Crystal record: Fe2MnPt3Ni2 (Cmmm)

Fe2MnPt3Ni2 was built from Fe2CoPt3Ni2 (Cmmm; itself made from FePt2Ni by substitution) by replacing Co by Mn.

Method
VASP relaxed the cell in PBEsol, with PBE PAW potentials (Mn_pv, Fe, Ni, Pt), a 500 eV cutoff, Gaussian smearing of 0.1 eV. A copy was also relaxed with the machine-learned potential SevenNet-0.

Computing times, on virtual CPUs of a shared Intel Xeon server
Method | k-points | One run
PBEsol (VASP) | 7×7×9 | 2.7 min on 4 CPUs
SevenNet-0 | n/a | under 1 s on 1 CPU
One run is the wall time to compute the 8-atom cell from scratch, at fixed geometry with those k-points, plus any analysis of its bands, orbitals and charges, which differs between methods.

The formation energy's elemental references include antiferromagnetic fcc Mn. The density of states is a broadened average over interpolated bands, and can be 20% or more from the value at the Fermi level itself. Bulk Fe2MnPt3Ni2 was computed with parallel spins. At its relaxed geometry under PBEsol, one antiparallel start ends within 15 meV per magnetic atom, so the true order is left open.

Structure
The crystal is orthorhombic (Cmmm). Its primitive cell in POSCAR format:
Fe2MnPt3Ni2
1.0
3.6425 -3.7435 0
3.6425 3.7435 0
0 0 3.7637
Fe Mn Ni Pt
2 1 2 3
Direct
0.7454 0.7454 0
0.2546 0.2546 0
0 0 0.5
0 0.5 0.5
0.5 0 0.5
0.5 0.5 0.5
0.7618 0.2382 0
0.2382 0.7618 0

Stability
At 0 K, SevenNet-0 finds it unstable, with imaginary vibration in a supercell of 64 atoms (down to 32i cm⁻¹).

Properties
Property | PBEsol | SevenNet-0
Formation energy (eV/atom) | −0.138 | −0.122
Spin moment per atom (μB) | 1.43 | n/a
Volume per atom (Å³) | 12.83 | 12.87
Bulk modulus (GPa) | n/a | 74
Density of states at E_F (states/eV per atom) | 0.93 | n/a

It has no band gap in PBEsol, and the states at the Fermi level are mainly Fe d, Ni d and Pt d.